Relaxed structures: SrPbBr4

In SrPbBr4, every Pb atom was replaced by Ca or Sn. Each began in the structure of SrPbBr4, and the atoms and the lattice relaxed within its symmetry.

SrCaBr4 (P4/nmm), unstable to distortion according to a learned potential, relaxed in rev-vdW-DF2 (Quantum ESPRESSO):
{"group": "P4/nmm", "origin": 2, "cell": {"a": 5.614, "c": 12.662}, "sites": [["Br", "2b", 0.25, 0.75, 0.5], ["Br", "2c", 0.25, 0.25, 0.3411], ["Br", "4f", 0.25, 0.75, 0.148], ["Ca", "2c", 0.25, 0.25, 0.1249], ["Sr", "2c", 0.25, 0.25, 0.613]]}

SrSnBr4 (P4/nmm), unstable to distortion according to a learned potential, relaxed in r2SCAN+D3(BJ) (VASP):
{"group": "P4/nmm", "origin": 2, "cell": {"a": 5.609, "c": 11.959}, "sites": [["Br", "2b", 0.25, 0.75, 0.5], ["Br", "2c", 0.25, 0.25, 0.3217], ["Br", "4f", 0.25, 0.75, 0.1594], ["Sn", "2c", 0.25, 0.25, 0.0979], ["Sr", "2c", 0.25, 0.25, 0.637]]}

SrSnBr4 (P4/nmm), unstable to distortion according to a learned potential, relaxed in rev-vdW-DF2 (Quantum ESPRESSO):
{"group": "P4/nmm", "origin": 2, "cell": {"a": 5.623, "c": 11.896}, "sites": [["Br", "2b", 0.25, 0.75, 0.5], ["Br", "2c", 0.25, 0.25, 0.322], ["Br", "4f", 0.25, 0.75, 0.1598], ["Sn", "2c", 0.25, 0.25, 0.0937], ["Sr", "2c", 0.25, 0.25, 0.6363]]}

SrCaBr4 (P4/nmm), held on the lattice of SrPbBr4, relaxed in r2SCAN+D3(BJ) (VASP):
{"group": "P4/nmm", "origin": 2, "cell": {"a": 5.7, "c": 11.795}, "sites": [["Br", "2b", 0.25, 0.75, 0.5], ["Br", "2c", 0.25, 0.25, 0.3406], ["Br", "4f", 0.25, 0.75, 0.1503], ["Ca", "2c", 0.25, 0.25, 0.1114], ["Sr", "2c", 0.25, 0.25, 0.6121]]}

SrCaBr4 (P4/nmm), held on the lattice of SrPbBr4, relaxed in rev-vdW-DF2 (Quantum ESPRESSO):
{"group": "P4/nmm", "origin": 2, "cell": {"a": 5.697, "c": 11.758}, "sites": [["Br", "2b", 0.25, 0.75, 0.5], ["Br", "2c", 0.25, 0.25, 0.341], ["Br", "4f", 0.25, 0.75, 0.1512], ["Ca", "2c", 0.25, 0.25, 0.1115], ["Sr", "2c", 0.25, 0.25, 0.6139]]}
